Relaxed structures: Ti2WCu

In Ti2WCu, every Cu atom was replaced by Ni, Ru or Pt. Each began in the structure of Ti2WCu, and the atoms and the lattice relaxed within its symmetry.

Ti2WCu (Fm-3m), relaxed in r2SCAN (our DFT code):
{"group": "Fm-3m", "cell": {"a": 6.209}, "sites": [["Cu", "4b", 0, 0, 0.5], ["Ti", "8c", 0.25, 0.25, 0.25], ["W", "4a", 0, 0, 0]]}

Ti2WCu (Fm-3m), relaxed in PBEsol (our DFT code):
{"group": "Fm-3m", "cell": {"a": 6.165}, "sites": [["Cu", "4b", 0, 0, 0.5], ["Ti", "8c", 0.25, 0.25, 0.25], ["W", "4a", 0, 0, 0]]}

Ti2WCu (Fm-3m), relaxed in LDA (GPAW):
{"group": "Fm-3m", "cell": {"a": 6.104}, "sites": [["Cu", "4b", 0, 0, 0.5], ["Ti", "8c", 0.25, 0.25, 0.25], ["W", "4a", 0, 0, 0]]}

Ti2WCu (Fm-3m), relaxed in r2SCAN+rVV10 (VASP):
{"group": "Fm-3m", "cell": {"a": 6.202}, "sites": [["Cu", "4b", 0, 0, 0.5], ["Ti", "8c", 0.25, 0.25, 0.25], ["W", "4a", 0, 0, 0]]}

Ti2WCu (Fm-3m), relaxed in MS-B86bl (VASP):
{"group": "Fm-3m", "cell": {"a": 6.216}, "sites": [["Cu", "4b", 0, 0, 0.5], ["Ti", "8c", 0.25, 0.25, 0.25], ["W", "4a", 0, 0, 0]]}

Ti2WCu (Fm-3m), relaxed in HSE06 (our DFT code):
{"group": "Fm-3m", "cell": {"a": 6.212}, "sites": [["Cu", "4b", 0, 0, 0.5], ["Ti", "8c", 0.25, 0.25, 0.25], ["W", "4a", 0, 0, 0]]}

Ti2WNi (Fm-3m), relaxed in LDA (GPAW):
{"group": "Fm-3m", "cell": {"a": 6.041}, "sites": [["Ni", "4b", 0, 0, 0.5], ["Ti", "8c", 0.25, 0.25, 0.25], ["W", "4a", 0, 0, 0]]}

Ti2WNi (Fm-3m), relaxed in MS-B86bl (VASP):
{"group": "Fm-3m", "cell": {"a": 6.151}, "sites": [["Ni", "4b", 0, 0, 0.5], ["Ti", "8c", 0.25, 0.25, 0.25], ["W", "4a", 0, 0, 0]]}

Ti2WRu (Fm-3m), relaxed in r2SCAN (our DFT code):
{"group": "Fm-3m", "cell": {"a": 6.224}, "sites": [["Ru", "4b", 0, 0, 0.5], ["Ti", "8c", 0.25, 0.25, 0.25], ["W", "4a", 0, 0, 0]]}

Ti2WRu (Fm-3m), relaxed in PBEsol (our DFT code):
{"group": "Fm-3m", "cell": {"a": 6.18}, "sites": [["Ru", "4b", 0, 0, 0.5], ["Ti", "8c", 0.25, 0.25, 0.25], ["W", "4a", 0, 0, 0]]}

Ti2WRu (Fm-3m), relaxed in LDA (GPAW):
{"group": "Fm-3m", "cell": {"a": 6.125}, "sites": [["Ru", "4b", 0, 0, 0.5], ["Ti", "8c", 0.25, 0.25, 0.25], ["W", "4a", 0, 0, 0]]}

Ti2WRu (Fm-3m), relaxed in r2SCAN+rVV10 (VASP):
{"group": "Fm-3m", "cell": {"a": 6.218}, "sites": [["Ru", "4b", 0, 0, 0.5], ["Ti", "8c", 0.25, 0.25, 0.25], ["W", "4a", 0, 0, 0]]}

Ti2WRu (Fm-3m), relaxed in MS-B86bl (VASP):
{"group": "Fm-3m", "cell": {"a": 6.229}, "sites": [["Ru", "4b", 0, 0, 0.5], ["Ti", "8c", 0.25, 0.25, 0.25], ["W", "4a", 0, 0, 0]]}

Ti2WRu (Fm-3m), relaxed in HSE06 (our DFT code):
{"group": "Fm-3m", "cell": {"a": 6.202}, "sites": [["Ru", "4b", 0, 0, 0.5], ["Ti", "8c", 0.25, 0.25, 0.25], ["W", "4a", 0, 0, 0]]}

Ti2WPt (Fm-3m), relaxed in PBEsol (our DFT code):
{"group": "Fm-3m", "cell": {"a": 6.23}, "sites": [["Pt", "4b", 0, 0, 0.5], ["Ti", "8c", 0.25, 0.25, 0.25], ["W", "4a", 0, 0, 0]]}

Ti2WPt (Fm-3m), relaxed in LDA (GPAW):
{"group": "Fm-3m", "cell": {"a": 6.178}, "sites": [["Pt", "4b", 0, 0, 0.5], ["Ti", "8c", 0.25, 0.25, 0.25], ["W", "4a", 0, 0, 0]]}

Ti2WPt (Fm-3m), relaxed in r2SCAN+rVV10 (VASP):
{"group": "Fm-3m", "cell": {"a": 6.266}, "sites": [["Pt", "4b", 0, 0, 0.5], ["Ti", "8c", 0.25, 0.25, 0.25], ["W", "4a", 0, 0, 0]]}

Ti2WPt (Fm-3m), relaxed in MS-B86bl (VASP):
{"group": "Fm-3m", "cell": {"a": 6.268}, "sites": [["Pt", "4b", 0, 0, 0.5], ["Ti", "8c", 0.25, 0.25, 0.25], ["W", "4a", 0, 0, 0]]}

Ti2WPt (Fm-3m), relaxed in HSE06 (our DFT code):
{"group": "Fm-3m", "cell": {"a": 6.254}, "sites": [["Pt", "4b", 0, 0, 0.5], ["Ti", "8c", 0.25, 0.25, 0.25], ["W", "4a", 0, 0, 0]]}

Ti2WPt (Fm-3m), held on the lattice of Ti2WCu, relaxed in r2SCAN (our DFT code):
{"group": "Fm-3m", "cell": {"a": 6.209}, "sites": [["Pt", "4b", 0, 0, 0.5], ["Ti", "8c", 0.25, 0.25, 0.25], ["W", "4a", 0, 0, 0]]}

Ti2WPt (Fm-3m), held on the lattice of Ti2WCu, relaxed in PBEsol (our DFT code):
{"group": "Fm-3m", "cell": {"a": 6.165}, "sites": [["Pt", "4b", 0, 0, 0.5], ["Ti", "8c", 0.25, 0.25, 0.25], ["W", "4a", 0, 0, 0]]}

Ti2WPt (Fm-3m), held on the lattice of Ti2WCu, relaxed in LDA (GPAW):
{"group": "Fm-3m", "cell": {"a": 6.104}, "sites": [["Pt", "4b", 0, 0, 0.5], ["Ti", "8c", 0.25, 0.25, 0.25], ["W", "4a", 0, 0, 0]]}

Ti2WPt (Fm-3m), held on the lattice of Ti2WCu, relaxed in r2SCAN+rVV10 (VASP):
{"group": "Fm-3m", "cell": {"a": 6.202}, "sites": [["Pt", "4b", 0, 0, 0.5], ["Ti", "8c", 0.25, 0.25, 0.25], ["W", "4a", 0, 0, 0]]}

Ti2WPt (Fm-3m), held on the lattice of Ti2WCu, relaxed in MS-B86bl (VASP):
{"group": "Fm-3m", "cell": {"a": 6.216}, "sites": [["Pt", "4b", 0, 0, 0.5], ["Ti", "8c", 0.25, 0.25, 0.25], ["W", "4a", 0, 0, 0]]}

Ti2WPt (Fm-3m), held on the lattice of Ti2WCu, relaxed in HSE06 (our DFT code):
{"group": "Fm-3m", "cell": {"a": 6.212}, "sites": [["Pt", "4b", 0, 0, 0.5], ["Ti", "8c", 0.25, 0.25, 0.25], ["W", "4a", 0, 0, 0]]}
